Relaxed structures: BaAg3In

The outermost plane of Ag on both faces of a (100) film of BaAg3In was replaced by Cu, Zn or Au. The film has 15 atoms in its cell. They relaxed, at the in-plane lattice that an earlier step gave it.

A (100) film of BaAg3In, about 8 Å thick, relaxed in PBEsol:
15
Lattice="4.9984 0 0 0 10.0769 0 0 0 17.9984" pbc="T T F"
In 2.499 8.691 6.323
Ag 2.499 1.305 6.602
Ag 0 2.396 6.625
Ag 0 7.654 6.577
Ba 2.499 5.037 6.678
Ba 0 0.01 8.999
Ag 2.499 2.602 8.999
In 0 3.77 8.999
Ag 0 6.437 8.999
Ag 2.499 7.62 8.999
Ba 2.499 5.037 11.32
Ag 2.499 1.305 11.396
Ag 0 2.396 11.373
Ag 0 7.654 11.421
In 2.499 8.691 11.675

A (100) film of BaAg3In, about 8 Å thick, with Cu for the outermost Ag, relaxed in PBEsol:
15
Lattice="4.9984 0 0 0 10.0769 0 0 0 18.3524" pbc="T T F"
In 2.499 8.859 6.689
Cu 2.499 1.407 6.935
Ba 2.499 5.028 6.943
Cu 0 2.141 7.038
Cu 0 7.812 7.058
Ba 0 -0.001 9.176
Ag 2.499 2.53 9.176
In 0 3.671 9.176
Ag 0 6.366 9.176
Ag 2.499 7.548 9.176
Cu 0 2.141 11.315
Cu 0 7.812 11.294
Cu 2.499 1.407 11.417
Ba 2.499 5.028 11.409
In 2.499 8.859 11.663

A (100) film of BaAg3In, about 8 Å thick, with Zn for the outermost Ag, relaxed in PBEsol:
15
Lattice="4.9984 0 0 0 10.0769 0 0 0 18.3524" pbc="T T F"
In 2.499 8.677 6.555
Zn 0 7.625 6.728
Ba 2.499 5.083 6.827
Zn 2.499 1.275 6.933
Zn 0 2.313 6.911
Ag 2.499 2.607 9.176
In 0 3.891 9.176
Ag 0 6.573 9.176
Ag 2.499 7.616 9.176
Ba 0 10.052 9.176
Zn 2.499 1.275 11.419
Zn 0 2.313 11.441
Ba 2.499 5.083 11.525
Zn 0 7.625 11.624
In 2.499 8.677 11.797

A (100) film of BaAg3In, about 8 Å thick, with Au for the outermost Ag, relaxed in PBEsol:
15
Lattice="4.9984 0 0 0 10.0769 0 0 0 18.3524" pbc="T T F"
In 2.499 8.68 6.355
Ba 2.499 5.004 6.786
Au 0 7.678 6.785
Au 2.499 1.238 6.863
Au 0 2.413 6.864
Ba 0 0.03 9.176
Ag 2.499 2.673 9.176
In 0 3.828 9.176
Ag 0 6.455 9.176
Ag 2.499 7.594 9.176
Au 2.499 1.238 11.489
Au 0 2.413 11.488
Ba 2.499 5.004 11.566
Au 0 7.678 11.567
In 2.499 8.68 11.998
